Crystal record: Sr3RuC4 (C2/m)

The starting structure is a calculated one from the Alexandria database (agm002202189).

Method
Our DFT code relaxed the cell in r2SCAN, with our DFT code's soft PAW datasets, plane waves to 500 eV, Gaussian smearing of 0.1 eV. A copy was also relaxed with PBEsol (our DFT code) and the machine-learned potential PET-OMat-S.

Computing times, on virtual CPUs of a shared AMD EPYC server
Method | k-points | One run
r2SCAN (our DFT code) | 9×7×9 | 1.8 min on 1 CPU
r2SCAN (VASP) | 9×7×9 | not given
PBEsol (our DFT code) | 9×7×9 | 54 s on 1 CPU
TM (VASP) | 9×7×9 | not given
r2SCAN+SOC (our DFT code) | 9×7×9 | 1.9 min on 2 CPUs
MS-PBEl (VASP) | 9×7×9 | not given
HSE06 (our DFT code) | 9×7×9 | 70 s on 8 CPUs
PET-OMat-S | n/a | under 1 s on 1 CPU
One run is the wall time to compute the 8-atom cell from scratch, at fixed geometry with those k-points, plus any analysis of its bands, orbitals and charges, which differs between methods.

The formation energy's elemental references include diamond-cubic C. The density of states is a broadened average over interpolated bands, and can be 20% or more from the value at the Fermi level itself.

Structure
The crystal is monoclinic (C2/m). Its primitive cell in extended XYZ format, in Å:
8
Lattice="0 3.8116 0 -0.9908 0 4.7376 8.248 -1.9058 0.05" pbc="T T T"
C 4.778 0 3.83
C 2.479 1.906 0.958
C 5.925 0 3.24
C 1.332 1.906 1.548
Sr 0 0 0
Sr 2.08 0 3.378
Sr 5.177 1.906 1.41
Ru -0.495 1.906 2.369

Stability
At 0 K, PBEsol finds no imaginary vibration at the zone centre.

Properties
Property | r2SCAN | PBEsol | PET-OMat-S
Formation energy (eV/atom) | −0.157 | 0.025 | −0.033
Volume per atom (Å³) | 18.64 | 18.00 | 18.93
Bulk modulus (GPa) | n/a | 64 | 56
Density of states at E_F (states/eV per atom) | 0.14 | 0.15 | n/a
Shear modulus (GPa) | n/a | 26 | 23
Debye temperature from elasticity (K) | n/a | 296 | 281
Highest phonon at Γ (cm⁻¹) | n/a | 1667 | 1657

It has no band gap in r2SCAN, and the states at the Fermi level are mainly C p, Sr d and Ru d. It has none in HSE06 either.